Relaxed structures: WSiC2

Biaxial strain was applied to WSiC2 in the (0001) plane. Positive strain is tensile. Indices refer to the conventional cell of the ordered crystal (P3m1). The atoms and the rest of the lattice relaxed, so that the only stress is the imposed one.

WSiC2 (P3m1), relaxed in PBEsol (VASP):
{"group": "P3m1", "cell": {"a": 3.092, "c": 11.091}, "sites": [["C", "1a", 0, 0, 0.2771], ["C", "1b", "1/3", "2/3", 0.7311], ["C", "1c", "2/3", "1/3", 0.0072], ["C", "1c", "2/3", "1/3", 0.503], ["Si", "1a", 0, 0, 0.4487], ["Si", "1c", "2/3", "1/3", 0.6766], ["W", "1b", "1/3", "2/3", 0.9203], ["W", "1c", "2/3", "1/3", 0.1879]]}

WSiC2 (P3m1), -1% biaxial strain in the (0001) plane, relaxed in PBEsol (VASP):
{"group": "P3m1", "cell": {"a": 3.061, "c": 11.154}, "sites": [["C", "1a", 0, 0, 0.2785], ["C", "1b", "1/3", "2/3", 0.731], ["C", "1c", "2/3", "1/3", 0.0075], ["C", "1c", "2/3", "1/3", 0.5036], ["Si", "1a", 0, 0, 0.449], ["Si", "1c", "2/3", "1/3", 0.6759], ["W", "1b", "1/3", "2/3", 0.919], ["W", "1c", "2/3", "1/3", 0.1874]]}

WSiC2 (P3m1), -0.5% biaxial strain in the (0001) plane, relaxed in PBEsol (VASP):
{"group": "P3m1", "cell": {"a": 3.077, "c": 11.123}, "sites": [["C", "1a", 0, 0, 0.2778], ["C", "1b", "1/3", "2/3", 0.731], ["C", "1c", "2/3", "1/3", 0.0073], ["C", "1c", "2/3", "1/3", 0.5033], ["Si", "1a", 0, 0, 0.4489], ["Si", "1c", "2/3", "1/3", 0.6763], ["W", "1b", "1/3", "2/3", 0.9197], ["W", "1c", "2/3", "1/3", 0.1877]]}

WSiC2 (P3m1), +0.5% biaxial strain in the (0001) plane, relaxed in PBEsol (VASP):
{"group": "P3m1", "cell": {"a": 3.108, "c": 11.059}, "sites": [["C", "1a", 0, 0, 0.2764], ["C", "1b", "1/3", "2/3", 0.7312], ["C", "1c", "2/3", "1/3", 0.0071], ["C", "1c", "2/3", "1/3", 0.5027], ["Si", "1a", 0, 0, 0.4486], ["Si", "1c", "2/3", "1/3", 0.6769], ["W", "1b", "1/3", "2/3", 0.921], ["W", "1c", "2/3", "1/3", 0.1881]]}

WSiC2 (P3m1), +1% biaxial strain in the (0001) plane, relaxed in PBEsol (VASP):
{"group": "P3m1", "cell": {"a": 3.123, "c": 11.026}, "sites": [["C", "1a", 0, 0, 0.2756], ["C", "1b", "1/3", "2/3", 0.7313], ["C", "1c", "2/3", "1/3", 0.0069], ["C", "1c", "2/3", "1/3", 0.5024], ["Si", "1a", 0, 0, 0.4484], ["Si", "1c", "2/3", "1/3", 0.6772], ["W", "1b", "1/3", "2/3", 0.9218], ["W", "1c", "2/3", "1/3", 0.1883]]}

WSiC2 (P3m1), +1% biaxial strain in the (0001) plane, other dimensions held, relaxed in PBEsol (VASP):
{"group": "P3m1", "cell": {"a": 3.123, "c": 11.091}, "sites": [["C", "1a", 0, 0, 0.2757], ["C", "1b", "1/3", "2/3", 0.7316], ["C", "1c", "2/3", "1/3", 0.007], ["C", "1c", "2/3", "1/3", 0.5026], ["Si", "1a", 0, 0, 0.4483], ["Si", "1c", "2/3", "1/3", 0.6771], ["W", "1b", "1/3", "2/3", 0.9216], ["W", "1c", "2/3", "1/3", 0.1881]]}
